Relaxed structures: Tl3AsSe3

In Tl3AsSe3, every Tl atom was replaced by Al, Sc or Lu. Each began in the structure of Tl3AsSe3, and the atoms and the lattice relaxed within its symmetry.

Al3AsSe3 (R3m), unstable to distortion according to a learned potential, relaxed in PBEsol (VASP):
{"group": "R3m", "cell": {"a": 7.888, "c": 8.649}, "sites": [["Al", "9b", 0.2147, 0.4294, 0.7181], ["As", "3a", 0, 0, 0.5869], ["Se", "9b", 0.1703, 0.3407, 0.4279]]}

Lu3AsSe3 (R3m), relaxed in r2SCAN (VASP):
{"group": "R3m", "cell": {"a": 8.68, "c": 7.684}, "sites": [["As", "3a", 0, 0, 0.0894], ["Lu", "9b", 0.1775, 0.3549, 0.9624], ["Se", "9b", 0.1987, 0.3974, 0.3494]]}

Lu3AsSe3 (R3m), relaxed in PBEsol (VASP):
{"group": "R3m", "cell": {"a": 8.579, "c": 7.496}, "sites": [["As", "3a", 0, 0, 0.0902], ["Lu", "9b", 0.1764, 0.3527, 0.9604], ["Se", "9b", 0.201, 0.4019, 0.3512]]}
